Relaxed structures: YInScAlN4

Films of YInScAlN4 with (010) faces were cut to different thicknesses. Each has the bulk's composition, and bare surfaces. Indices refer to the conventional cell of the ordered crystal (Cm). The in-plane lattice was held at the bulk's, and all atoms relaxed.

The (010) surface of YInScAlN4 (Cm), 3.5 Å film, relaxed in PBE:
16
Lattice="11.0473 0 0 -0.1038 6.0967 0 0 0 14.7536" pbc="T T F"
Sc 5.5 0.8 6.192
N 3.524 0.88 6.225
N 6.364 5.128 6.414
In 2.261 5.299 6.631
Y 8.588 5.077 6.691
N 9.123 1.043 7.041
N 0.191 5.257 7.06
Al 5.299 3.951 7.248
Al 10.874 0.902 7.506
N 5.767 2.209 7.694
N 3.547 4.091 7.712
Y 3.117 2.029 8.062
In 7.836 2.25 8.122
N 0.893 2.08 8.34
N 8.995 3.928 8.529
Sc 10.972 3.849 8.561

The (010) surface of YInScAlN4 (Cm), 5.3 Å film, relaxed in PBE:
24
Lattice="11.0473 0 0 -0.1038 6.0967 0 0 0 16.5072" pbc="T T F"
N 3.617 1.013 6.415
Y 8.281 4.967 6.374
N 9.031 0.965 6.501
Sc 5.595 0.933 6.555
N 0.378 5.203 6.592
In 2.511 5.321 6.626
N 6.161 5.14 6.736
Al 10.815 0.784 6.891
N 0.527 1.859 8.254
In 8.19 1.97 8.254
Y 2.905 2.065 8.254
N 5.943 2.216 8.254
Sc -0.061 3.977 8.254
N 8.946 4.021 8.254
N 3.5 4.204 8.254
Al 5.504 4.197 8.254
Al 10.815 0.784 9.616
N 6.161 5.14 9.771
N 0.378 5.203 9.915
In 2.511 5.321 9.882
Sc 5.595 0.933 9.952
N 9.031 0.965 10.006
N 3.617 1.013 10.092
Y 8.281 4.967 10.133

The (010) surface of YInScAlN4 (Cm), 7.0 Å film, relaxed in PBE:
32
Lattice="11.0473 0 0 -0.1038 6.0967 0 0 0 18.2609" pbc="T T F"
N 3.63 0.964 6.336
Y 8.323 4.971 6.393
Sc 5.607 0.934 6.517
N 9.033 0.954 6.585
In 2.496 5.292 6.613
N 0.371 5.214 6.687
N 6.214 5.186 6.859
Al 10.797 0.772 7.07
Y 2.828 2.024 8.129
In 8.192 2.026 8.245
N 5.935 2.208 8.195
Al 5.461 4.138 8.214
N 3.485 4.152 8.171
N 0.513 1.9 8.313
Sc -0.049 3.997 8.332
N 8.967 4.042 8.257
Sc 5.527 0.949 9.929
N 5.984 4.948 9.948
N 3.495 0.994 10.004
Al -0.011 1.089 10.047
In 2.616 5.074 10.016
N 9.061 1.104 10.09
Y 8.299 5.072 10.131
N 0.36 5.257 10.066
Al 5.222 3.82 11.191
N 0.742 2.138 11.402
N 5.947 2.165 11.574
In 8.072 2.243 11.647
Sc 0.032 3.983 11.744
N 3.458 4.002 11.676
Y 2.852 1.922 11.868
N 9.102 4.012 11.925

The (010) surface of YInScAlN4 (Cm), 8.8 Å film, relaxed in PBE:
40
Lattice="11.0473 0 0 -0.1038 6.0967 0 0 0 20.0145" pbc="T T F"
N 3.662 0.961 6.327
Y 8.308 4.965 6.36
N 9.047 0.947 6.547
Sc 5.634 0.929 6.575
In 2.516 5.3 6.603
N 0.398 5.235 6.656
N 6.232 5.184 6.944
Al 10.801 0.775 7.066
Y 2.844 2.023 8.11
In 8.194 2.005 8.223
N 5.937 2.214 8.247
N 8.982 4.014 8.193
N 3.466 4.153 8.188
Sc -0.039 3.999 8.279
Al 5.431 4.149 8.309
N 0.521 1.889 8.355
Sc 5.518 1.028 10.007
N 9.035 1.041 10.007
Al 10.998 0.999 10.007
N 3.487 1.058 10.007
N 5.871 4.972 10.007
Y 8.164 5.027 10.007
In 2.689 5.122 10.007
N 0.402 5.201 10.007
N 0.521 1.889 11.659
Sc -0.039 3.999 11.735
Al 5.431 4.149 11.705
In 8.194 2.005 11.791
N 5.937 2.214 11.767
N 8.982 4.014 11.822
N 3.466 4.153 11.826
Y 2.844 2.023 11.904
Al 10.801 0.775 12.948
N 6.232 5.184 13.071
Sc 5.634 0.929 13.439
N 0.398 5.235 13.359
In 2.516 5.3 13.411
N 9.047 0.947 13.467
N 3.662 0.961 13.687
Y 8.308 4.965 13.655
